Relaxed structures: GaSn15Ge16

A second Ga atom was put on Sn sites at different distances from the first, in Ga-doped SnGe. All runs used one cell of 32 atoms, in which the atoms and the lattice relaxed.

GaSn15Ge16 (I-43m), relaxed in PBEsol:
{"group": "I-43m", "cell": {"a": 12.171}, "sites": [["Ga", "2a", 0, 0, 0], ["Ge", "8c", 0.1175, 0.1175, 0.8825], ["Ge", "24g", 0.1256, 0.3743, 0.6257], ["Sn", "6b", 0, 0, 0.5], ["Sn", "24g", 0.0019, 0.2478, 0.7522]]}

GaSn7Ge8 (Cm), close pair, relaxed in PBEsol:
{"group": "Cm", "cell": {"a": 12.116, "b": 17.138, "c": 10.486, "beta": 125.27}, "sites": [["Ga", "2a", 0.0042, 0, 0.0046], ["Ga", "2a", 0.2497, 0, 0.4955], ["Ge", "2a", 0.0016, 0, 0.7664], ["Ge", "2a", 0.2352, 0, 0.2499], ["Ge", "2a", 0.2509, 0.5, 0.2499], ["Ge", "2a", 0.4852, 0, 0.7335], ["Ge", "4b", 0.0012, 0.25, 0.75], ["Ge", "4b", 0.1239, 0.3749, 0.5], ["Ge", "4b", 0.1319, 0.1169, 0.5], ["Ge", "4b", 0.2513, 0.2501, 0.25], ["Ge", "4b", 0.3739, 0.1251, 0], ["Ge", "4b", 0.3819, 0.3831, 0], ["Sn", "2a", 0.2541, 0.5, 0.5046], ["Sn", "2a", 0.4995, 0, 0.9954], ["Sn", "4b", 0.123, 0.1229, 0.7463], ["Sn", "4b", 0.1267, 0.3772, 0.7537], ["Sn", "4b", 0.2481, 0.2478, 0.5], ["Sn", "4b", 0.3707, 0.1211, 0.25], ["Sn", "4b", 0.3792, 0.3753, 0.25], ["Sn", "4b", 0.4981, 0.2522, 0.0001]]}

GaSn7Ge8 (P-4m2), far pair, relaxed in PBEsol:
{"group": "P-4m2", "cell": {"a": 8.567, "c": 6.055}, "sites": [["Ga", "1a", 0, 0, 0], ["Ge", "4j", 0, 0.2363, 0.2359], ["Ge", "4k", 0.2475, 0.5, 0.7475], ["Sn", "1b", 0.5, 0.5, 0], ["Sn", "2g", 0, 0.5, 0.0079], ["Sn", "4i", 0.2457, 0.2457, 0.5]]}
